Hexagonal CaZnGe from first principles

The starting structure is a calculated one from the Open Quantum Materials Database.

Method
PBEsol: plane-wave DFT (VASP), gave the structure
MACE-MPA-0: machine-learned potential, relaxed for itself

Computing times, on virtual CPUs of a shared Intel Xeon server
Method | k-points | One run
PBEsol (VASP) | 9×9×3 | 2.9 min on 1 CPU
r2SCAN (VASP) | 9×9×3 | 6.3 min on 2 CPUs
MACE-MPA-0 | n/a | under 1 s on 1 CPU
One run is the wall time to compute the 9-atom cell from scratch, at fixed geometry with those k-points, plus any analysis of its bands, orbitals and charges, which differs between methods.

The density of states is a broadened average over interpolated bands, and can be 20% or more from the value at the Fermi level itself.

Structure
The crystal is hexagonal (P-6m2). Its primitive cell in POSCAR format:
CaZnGe
1.0
4.2143 0 0
-2.1071 3.6497 0
0 0 12.4552
Ca Zn Ge
3 3 3
Direct
0 0 0
0 0 0.3347
0 0 0.6653
0.3333 0.6667 0.5
0.6667 0.3333 0.1656
0.6667 0.3333 0.8344
0.6667 0.3333 0.5
0.3333 0.6667 0.1727
0.3333 0.6667 0.8273

Properties
Property | Method and value
Formation energy (eV/atom) | PBEsol gives −0.535, MACE-MPA-0 gives −0.520
Volume per atom (Å³) | PBEsol gives 21.29, MACE-MPA-0 gives 22.19
Bulk modulus (GPa) | PBEsol gives 56, MACE-MPA-0 gives 46
Density of states at E_F (states/eV per atom) | PBEsol gives 0.27
Shear modulus (GPa) | PBEsol gives 40, MACE-MPA-0 gives 31
Debye temperature from elasticity (K) | PBEsol gives 350, MACE-MPA-0 gives 308
Highest phonon at Γ (cm⁻¹) | PBEsol gives 243, MACE-MPA-0 gives 210

It has no band gap in PBEsol, and the states at the Fermi level are mainly Ge p, Ca d and Zn p.

Stability
At 0 K, PBEsol finds no imaginary vibration at the zone centre.